Computed properties of ScRh2Ag (P4/mmm)

This crystal was modelled from ScRh2Pt (P4/mmm) by replacing Pt by Ag.

Method
The geometry is from r2SCAN (500 eV cutoff) under symmetry constraints. Values from the hybrid HSE06 follow a separate relaxation.

Computing times, on virtual CPUs of a shared AMD EPYC server
Method | k-points | One run
r2SCAN | 10×10×11 | 49 s on 1 CPU
r2SCAN+rVV10 | 10×10×11 | 30 s on 1 CPU
HSE06 | 8×8×9 | 41 s on 4 CPUs
PBEsol+DMFT (w2dynamics) | 14×14×14 | not given
One run is the wall time to compute the 4-atom cell from scratch, at fixed geometry with those k-points, plus any analysis of its bands, orbitals and charges, which differs between methods. DMFT's k-points and times are for primitive cells, which can have fewer atoms, and one run covers its bands and all the iterations of its loop.

The plasma energy is the unscreened one, from the bands' slopes on the Fermi surface, which was sampled on a fine grid of its own, and not on the k-mesh. It is not the plasmon's energy, which is shifted by transitions between bands. Among metals that have been measured, Drude fits to optical data mostly come within 10% of such values for simple and noble metals. They are up to about 40% lower for transition metals and their compounds, and lower still for strongly correlated ones. The mean over directions is a root mean square. The resistivity is only the part that phonons cause in a perfect, ordered crystal, by the Boltzmann equation with harmonic phonons and no thermal expansion. In tests, half of 74 compounds measured 1.1 to 2 times r2SCAN's value, or 1.2 to 2.1 times PBEsol's, in part from their defects. A quarter measured more, carbides often several times as much, and a few about a third less than was computed. The mean over directions is the inverse of the mean conductivity, and is near a polycrystal's value. HSE06 tends to make a metal's bands too wide and its moments too large, so a GGA is often nearer to measurement.

Structure
The crystal is tetragonal (P4/mmm). Its primitive cell in fractional coordinates:
a, b, c = 4.058, 4.058, 3.8 Å; α, β, γ = 90°, 90°, 90°
Sc 0 0 0
Rh 0 0.5 0.5
Rh 0.5 0 0.5
Ag 0.5 0.5 0

Stability
At 0 K, r2SCAN finds no imaginary vibration in a supercell of 108 atoms, though the machine-learned potential PET-OMat-S finds it unstable, with imaginary vibration in a supercell of 32 atoms (down to 48i cm⁻¹).

Properties
Property | r2SCAN | HSE06
Formation energy (eV/atom) | −0.465 | −0.536
Volume per atom (Å³) | 15.65 | 15.65
Resistivity from phonons at 300 K (mean over directions), in μΩ cm | 30.0 | n/a
Drude plasma energy (mean over directions), in eV | 4.91 | n/a

It has no band gap in r2SCAN, and the states at the Fermi level are mainly Rh d. It has none in HSE06 either. Dynamical mean-field theory (PBEsol+DMFT in w2dynamics; U = 4.5 eV and J = 0.67 eV on Rh d) describes the paramagnet at 600 K. Such results depend on U and J. The paramagnet is a Fermi liquid. It has a mass enhancement of 1.2 and no large unscreened d moment.